Relaxed structures: MoWSi4

Films of MoWSi4 were cut with (010) or (100) faces. Each has the bulk's composition, and bare surfaces. Indices refer to the conventional cell of the ordered crystal (Cmmm). On the tetragonal axes of the simpler crystal in which Mo and W aren't told apart, (010) is of the type {001} and (100) is of the type {110}. The in-plane lattice was held at the bulk's, and all atoms relaxed.

The (010) surface of MoWSi4 (Cmmm), 11.7 Å film, relaxed in PBEsol (GPAW):
18
Lattice="4.526 0 0 0 4.5237 0 0 0 23.4064" pbc="T T F"
Si 0 0 6.589
Si 2.263 2.262 6.579
W 2.263 0 7.802
Mo 0 2.262 7.823
Si 0 0 9.096
Si 2.263 2.262 9.09
Si 2.263 0 10.395
Si 0 2.262 10.392
Mo 0 0 11.703
W 2.263 2.262 11.703
Si 2.263 0 13.011
Si 0 2.262 13.015
Si 0 0 14.31
Si 2.263 2.262 14.316
W 2.263 0 15.605
Mo 0 2.262 15.584
Si 0 0 16.817
Si 2.263 2.262 16.827
